Relaxed structures: Mg2CdHgTe4

Biaxial strain was applied to Mg2CdHgTe4 in the (001) plane. Positive strain is tensile. Indices refer to the conventional cell of the ordered crystal (Cm). The atoms and the rest of the lattice relaxed, so that the only stress is the imposed one.

Mg2CdHgTe4 (Cm), relaxed in RPBE (SIESTA):
{"group": "Cm", "cell": {"a": 15.653, "b": 4.729, "c": 8.152, "beta": 100.17}, "sites": [["Cd", "2a", 0.0007, 0.5, 0.5018], ["Hg", "2a", 0.2496, 0.5, 0.248], ["Mg", "2a", 0.2504, 0, 0.7515], ["Mg", "2a", 0.4993, 0.5, 0.9998], ["Te", "2a", 0.06, 0.5, 0.1828], ["Te", "2a", 0.0647, 0, 0.6932], ["Te", "2a", 0.3118, 0, 0.4406], ["Te", "2a", 0.3134, 0.5, 0.9322]]}

Mg2CdHgTe4 (Cm), -1.5% biaxial strain in the (001) plane, relaxed in PBEsol (Quantum ESPRESSO):
{"group": "Cm", "cell": {"a": 14.968, "b": 4.526, "c": 8.017, "beta": 99.12}, "sites": [["Cd", "2a", 0.4989, 0, 0.4996], ["Hg", "2a", 0.2495, 0, 0.7528], ["Mg", "2a", 0.2498, 0.5, 0.2489], ["Mg", "2a", 0.4995, 0.5, 0.9995], ["Te", "2a", 0.1869, 0, 0.0668], ["Te", "2a", 0.1883, 0.5, 0.5592], ["Te", "2a", 0.4369, 0.5, 0.3083], ["Te", "2a", 0.4401, 0, 0.8148]]}

Mg2CdHgTe4 (Cm), -1.5% biaxial strain in the (001) plane, relaxed in RPBE (SIESTA):
{"group": "Cm", "cell": {"a": 15.417, "b": 4.658, "c": 8.26, "beta": 99.03}, "sites": [["Cd", "2a", 0.4988, 0, 0.4984], ["Hg", "2a", 0.2501, 0, 0.7527], ["Mg", "2a", 0.0003, 0, 0.0006], ["Mg", "2a", 0.2489, 0.5, 0.249], ["Te", "2a", 0.1869, 0, 0.0672], ["Te", "2a", 0.1887, 0.5, 0.5592], ["Te", "2a", 0.4357, 0.5, 0.3065], ["Te", "2a", 0.4406, 0, 0.8165]]}

Mg2CdHgTe4 (Cm), -0.75% biaxial strain in the (001) plane, relaxed in PBEsol (Quantum ESPRESSO):
{"group": "Cm", "cell": {"a": 15.082, "b": 4.561, "c": 7.958, "beta": 99.64}, "sites": [["Cd", "2a", 0.4991, 0, 0.4994], ["Hg", "2a", 0.2498, 0, 0.752], ["Mg", "2a", 0.2501, 0.5, 0.2485], ["Mg", "2a", 0.4999, 0.5, 0.9994], ["Te", "2a", 0.1868, 0, 0.0672], ["Te", "2a", 0.1879, 0.5, 0.5593], ["Te", "2a", 0.4367, 0.5, 0.3087], ["Te", "2a", 0.4398, 0, 0.8156]]}

Mg2CdHgTe4 (Cm), -0.75% biaxial strain in the (001) plane, relaxed in RPBE (SIESTA):
{"group": "Cm", "cell": {"a": 15.534, "b": 4.694, "c": 8.207, "beta": 99.6}, "sites": [["Cd", "2a", 0.499, 0, 0.4982], ["Hg", "2a", 0.2502, 0, 0.7524], ["Mg", "2a", 0.0006, 0, 0.0003], ["Mg", "2a", 0.2493, 0.5, 0.2488], ["Te", "2a", 0.1868, 0, 0.0676], ["Te", "2a", 0.1883, 0.5, 0.5594], ["Te", "2a", 0.4355, 0.5, 0.3065], ["Te", "2a", 0.4403, 0, 0.8168]]}

Mg2CdHgTe4 (Cm), +0.75% biaxial strain in the (001) plane, relaxed in PBEsol (Quantum ESPRESSO):
{"group": "Cm", "cell": {"a": 15.309, "b": 4.63, "c": 7.84, "beta": 100.77}, "sites": [["Cd", "2a", 0.4993, 0, 0.4993], ["Hg", "2a", 0.2504, 0, 0.7504], ["Mg", "2a", 0.0007, 0, 0.9993], ["Mg", "2a", 0.2507, 0.5, 0.2477], ["Te", "2a", 0.1866, 0, 0.0678], ["Te", "2a", 0.187, 0.5, 0.5592], ["Te", "2a", 0.4362, 0.5, 0.3093], ["Te", "2a", 0.439, 0, 0.8171]]}

Mg2CdHgTe4 (Cm), +0.75% biaxial strain in the (001) plane, relaxed in RPBE (SIESTA):
{"group": "Cm", "cell": {"a": 15.769, "b": 4.765, "c": 8.094, "beta": 100.75}, "sites": [["Cd", "2a", 0.0007, 0.5, 0.502], ["Hg", "2a", 0.2492, 0.5, 0.2486], ["Mg", "2a", 0.2503, 0, 0.7519], ["Mg", "2a", 0.4989, 0.5, 0.9998], ["Te", "2a", 0.0601, 0.5, 0.182], ["Te", "2a", 0.0651, 0, 0.6932], ["Te", "2a", 0.3122, 0, 0.4405], ["Te", "2a", 0.3135, 0.5, 0.932]]}

Mg2CdHgTe4 (Cm), +1.5% biaxial strain in the (001) plane, relaxed in PBEsol (Quantum ESPRESSO):
{"group": "Cm", "cell": {"a": 15.424, "b": 4.664, "c": 7.783, "beta": 101.38}, "sites": [["Cd", "2a", 0.4995, 0, 0.4992], ["Hg", "2a", 0.2505, 0, 0.7497], ["Mg", "2a", 0.001, 0, 0.9992], ["Mg", "2a", 0.251, 0.5, 0.2473], ["Te", "2a", 0.1865, 0, 0.0681], ["Te", "2a", 0.1866, 0.5, 0.5592], ["Te", "2a", 0.436, 0.5, 0.3096], ["Te", "2a", 0.4387, 0, 0.8177]]}

Mg2CdHgTe4 (Cm), +1.5% biaxial strain in the (001) plane, relaxed in RPBE (SIESTA):
{"group": "Cm", "cell": {"a": 15.886, "b": 4.8, "c": 8.039, "beta": 101.24}, "sites": [["Cd", "2a", 0.0005, 0.5, 0.5021], ["Hg", "2a", 0.2488, 0.5, 0.2492], ["Mg", "2a", 0.2502, 0, 0.7528], ["Mg", "2a", 0.4986, 0.5, 0.9994], ["Te", "2a", 0.0603, 0.5, 0.1811], ["Te", "2a", 0.0655, 0, 0.6928], ["Te", "2a", 0.3124, 0, 0.4407], ["Te", "2a", 0.3137, 0.5, 0.9319]]}

Mg2CdHgTe4 (Cm), +1.5% biaxial strain in the (001) plane, other dimensions held, relaxed in PBEsol (Quantum ESPRESSO):
{"group": "Cm", "cell": {"a": 15.423, "b": 4.664, "c": 7.902, "beta": 100.33}, "sites": [["Cd", "2a", 0.4995, 0, 0.4991], ["Hg", "2a", 0.2503, 0, 0.75], ["Mg", "2a", 0.0006, 0, 0.9989], ["Mg", "2a", 0.2509, 0.5, 0.2476], ["Te", "2a", 0.1866, 0, 0.0678], ["Te", "2a", 0.187, 0.5, 0.5599], ["Te", "2a", 0.4364, 0.5, 0.3101], ["Te", "2a", 0.4387, 0, 0.8167]]}

Mg2CdHgTe4 (Cm), +1.5% biaxial strain in the (001) plane, other dimensions held, relaxed in RPBE (SIESTA):
{"group": "Cm", "cell": {"a": 15.886, "b": 4.8, "c": 8.157, "beta": 100.32}, "sites": [["Cd", "2a", 0.0004, 0.5, 0.502], ["Hg", "2a", 0.2493, 0.5, 0.2488], ["Mg", "2a", 0.2501, 0, 0.7523], ["Mg", "2a", 0.499, 0.5, 0.0001], ["Te", "2a", 0.0607, 0.5, 0.182], ["Te", "2a", 0.0649, 0, 0.6926], ["Te", "2a", 0.312, 0, 0.4403], ["Te", "2a", 0.3136, 0.5, 0.9319]]}
